V13Fe8Al9 (R3m)

The starting structure is that of Ti13Co8Al9 (R3m), with Ti replaced by V, and Co replaced by Fe.

VASP relaxed the atoms and the lattice in PBE, with PBE PAW potentials (Al, V_pv, Fe_pv), a 520 eV cutoff, Gaussian smearing of 0.1 eV and 4×4×4 k-points along the computed cell's own vectors. The spins are collinear and spin–orbit coupling is left out, so no moment has an orbital part. An atom's moment is the part within a sphere round it, so the atoms' moments needn't add up to the cell's. In a test, a search of spin orders like the one below ended with antiparallel spins for three in four known antiferromagnets, and with parallel ones for seven in eight ferromagnets.

Computing times, on virtual CPUs of a shared Intel Xeon server
Method | k-points | Work | Runs | Total CPU time
PBE (VASP) | 4×4×4 | 1 cell of 30 atoms, relaxed | 13 | 43 h
A total includes any relaxation, mostly from another method's geometry, and further runs for band edges, spin states, other properties or references, whose cells and meshes can differ.

The PBE formation energy is against the pure elements, each relaxed by the same method, and has no fitted corrections. In a test on known compounds, such values lay typically 0.05 eV per atom from measured enthalpies, and over 0.18 in one case of ten. It doesn't show whether the crystal is stable against other compounds.

Net spin moment of the 30-atom cell: PBE gives 2.30 μB
Formation energy: PBE gives −0.250 eV/atom
Volume: PBE gives 13.01 Å³ per atom

In PBE the state given has parallel spins, and no gap or one of under 0.1 eV. Its spins started with sizes of 2.5 μB on V and 3 μB on Fe. The crystal was first relaxed from a start with parallel spins, and two other patterns of signs were then tried at that geometry. The first state is the one given. The nearest other had antiparallel spins that don't cancel, with a net moment of 0.36 μB for this cell, and lay 1 meV per atom of Fe or V above it. So small a difference leaves the true order open. The relaxation kept the symmetry of the atoms and their starting spins. Any distortions of under 0.02 Å were then averaged out.

The crystal is trigonal (R3m). Its 30-atom cell in extended XYZ format, in Å:
30
Lattice="4.1045 2.3698 6.6887 -4.1045 2.3698 6.6887 0 -4.7395 6.6887" pbc="T T T"
Al 0 0 3.176
Al 1.494 0.863 5.618
Al 0 -1.725 5.618
Al -1.494 0.863 5.618
Al 0 0 12.449
Al -1.948 -1.125 9.251
Al 0 2.249 9.251
Al 1.948 -1.125 9.251
Al 0 0 16.829
V -2.433 1.404 8.036
V 0 -2.809 8.036
V 2.433 1.404 8.036
V 2.39 -1.38 12.014
V 0 2.76 12.014
V -2.39 -1.38 12.014
V 0 0 7.625
V 1.976 1.141 10.824
V 0 -2.282 10.824
V -1.976 1.141 10.824
V -1.497 -0.864 14.465
V 0 1.729 14.465
V 1.497 -0.864 14.465
Fe -2.016 1.164 3.316
Fe 0 -2.327 3.316
Fe 2.016 1.164 3.316
Fe 2.054 -1.186 6.71
Fe 0 2.372 6.71
Fe -2.054 -1.186 6.71
Fe 0 0 10.071
Fe 0 0 0.006

Spin moments in μB, in the same order of atoms:
PBE: 0.00 0.00 0.00 0.00 −0.01 0.00 0.00 0.00 −0.01 0.07 0.07 0.07 0.47 0.47 0.47 −0.04 −0.03 −0.03 −0.03 0.00 0.00 0.00 0.07 0.07 0.07 −0.01 −0.01 −0.01 0.48 0.05